Relaxed structures: MnPtNi6

Hydrostatic pressure was applied to MnPtNi6. The atoms and the lattice relaxed at each pressure.

MnPtNi6 (P4/mmm), at 5 GPa, spin-polarized, relaxed in PBE (VASP):
{"group": "P4/mmm", "cell": {"a": 3.582, "c": 7.177}, "sites": [["Mn", "1a", 0, 0, 0], ["Ni", "1c", 0.5, 0.5, 0], ["Ni", "1d", 0.5, 0.5, 0.5], ["Ni", "4i", 0, 0.5, 0.2428], ["Pt", "1b", 0, 0, 0.5]]}

MnPtNi6 (P4/mmm), at 10 GPa, spin-polarized, relaxed in PBE (VASP):
{"group": "P4/mmm", "cell": {"a": 3.555, "c": 7.118}, "sites": [["Mn", "1a", 0, 0, 0], ["Ni", "1c", 0.5, 0.5, 0], ["Ni", "1d", 0.5, 0.5, 0.5], ["Ni", "4i", 0, 0.5, 0.2421], ["Pt", "1b", 0, 0, 0.5]]}

MnPtNi6 (P4/mmm), at 20 GPa, spin-polarized, relaxed in PBE (VASP):
{"group": "P4/mmm", "cell": {"a": 3.511, "c": 7.017}, "sites": [["Mn", "1a", 0, 0, 0], ["Ni", "1c", 0.5, 0.5, 0], ["Ni", "1d", 0.5, 0.5, 0.5], ["Ni", "4i", 0, 0.5, 0.2411], ["Pt", "1b", 0, 0, 0.5]]}
